Relaxed structures: Mo3B4

In Mo3B4, a fraction x of the B atoms was replaced by Ga. Every composition used one cell of 7 atoms with 4 of these sites, and the atoms and the lattice relaxed.

Mo3GaB3 (Imm2), relaxed in PBEsol:
{"group": "Imm2", "cell": {"a": 3.054, "b": 3.082, "c": 16.717}, "sites": [["B", "2a", 0, 0, 0.4176], ["B", "2b", 0, 0.5, 0.1781], ["B", "2b", 0, 0.5, 0.8573], ["Ga", "2a", 0, 0, 0.5679], ["Mo", "2a", 0, 0, 0.9608], ["Mo", "2b", 0, 0.5, 0.3152], ["Mo", "2b", 0, 0.5, 0.7031]]}

Mo3Ga2B2 (Immm), unstable to distortion according to a learned potential, relaxed in PBEsol:
{"group": "Immm", "cell": {"a": 3.242, "b": 3.643, "c": 14.562}, "sites": [["B", "4i", 0, 0, 0.4414], ["Ga", "4j", 0, 0.5, 0.3577], ["Mo", "2a", 0, 0, 0], ["Mo", "4j", 0, 0.5, 0.18]]}

Mo3Ga3B (Imm2), unstable to distortion according to a learned potential, relaxed in PBEsol:
{"group": "Imm2", "cell": {"a": 3.102, "b": 3.934, "c": 15.619}, "sites": [["B", "2a", 0, 0, 0.5741], ["Ga", "2a", 0, 0, 0.4421], ["Ga", "2b", 0, 0.5, 0.3478], ["Ga", "2b", 0, 0.5, 0.6421], ["Mo", "2a", 0, 0, 0.0103], ["Mo", "2b", 0, 0.5, 0.1814], ["Mo", "2b", 0, 0.5, 0.8022]]}
